Relaxed structures: WNbS3Te

The amount of As in WNbS3Te was varied, by putting it in place of one S atom (site 3 of 3) in cells of 24 and 12 atoms. In each cell the atoms and the lattice relaxed.

As substituting for S (site 3 of 3) in WNbS3Te (P3m1), 8.33% As, relaxed in PBE+D3(BJ) (VASP):
{"group": "P3m1", "cell": {"a": 6.588, "c": 12.454}, "sites": [["As", "1a", 0, 0, 0.121], ["Nb", "1a", 0, 0, 0.7303], ["Nb", "3d", 0.002, 0.501, 0.7284], ["S", "1a", 0, 0, 0.3774], ["S", "1b", "1/3", "2/3", 0.6069], ["S", "3d", 0.0031, 0.5016, 0.3797], ["S", "3d", 0.3332, 0.1666, 0.6084], ["S", "3d", 0.5007, 0.0014, 0.1356], ["Te", "1b", "1/3", "2/3", 0.8951], ["Te", "3d", 0.3338, 0.1669, 0.8945], ["W", "1b", "1/3", "2/3", 0.2566], ["W", "3d", 0.3358, 0.1679, 0.2577]]}

As substituting for S (site 3 of 3) in WNbS3Te (P3m1), 16.7% As, relaxed in PBE+D3(BJ) (VASP):
12
Lattice="1.6383 -2.8376 0 -3.2766 0 0 0 0 -24.9733" pbc="T T T"
Te -1.638 -0.946 -23.762
Nb 0 -1.892 -21.65
S -1.638 -0.946 -20.13
S 0 -1.892 -17.272
W -1.638 -0.946 -15.74
S 0 -1.892 -14.205
Te -1.638 -0.946 -11.115
Nb 0 -1.892 -9.036
S -1.638 -0.946 -7.524
S 0 -1.892 -4.726
W -1.638 -0.946 -3.218
As 0 -1.892 -1.462
